Relaxed structures: As2SeTe2

The crystal structure of As2SeTe2 was changed from C2/m to R3m or R-3m. The composition was held, and the atoms and the lattice relaxed within each structure's symmetry.

As2SeTe2 (C2/m), unstable to distortion according to a learned potential, relaxed in PBE+D4 (CP2K):
{"group": "C2/m", "cell": {"a": 14.525, "b": 3.955, "c": 9.111, "beta": 95.7}, "sites": [["As", "4i", 0.0206, 0, 0.7732], ["As", "4i", 0.2385, 0, 0.1921], ["Se", "4i", 0.0655, 0.5, 0.3568], ["Te", "4i", 0.1335, 0.5, 0.9992], ["Te", "4i", 0.1698, 0, 0.6202]]}

As2SeTe2 (R3m), relaxed in PBE+D4 (CP2K):
{"group": "R3m", "cell": {"a": 3.988, "c": 27.773}, "sites": [["As", "3a", 0, 0, 0.3998], ["As", "3a", 0, 0, 0.598], ["Se", "3a", 0, 0, 0.2142], ["Te", "3a", 0, 0, 0.7916], ["Te", "3a", 0, 0, 0.9965]]}

As2SeTe2 (R-3m), relaxed in PBE+D4 (CP2K):
{"group": "R-3m", "cell": {"a": 3.959, "c": 28.549}, "sites": [["As", "6c", 0, 0, 0.109], ["Se", "3b", 0, 0, 0.5], ["Te", "6c", 0, 0, 0.2818]]}
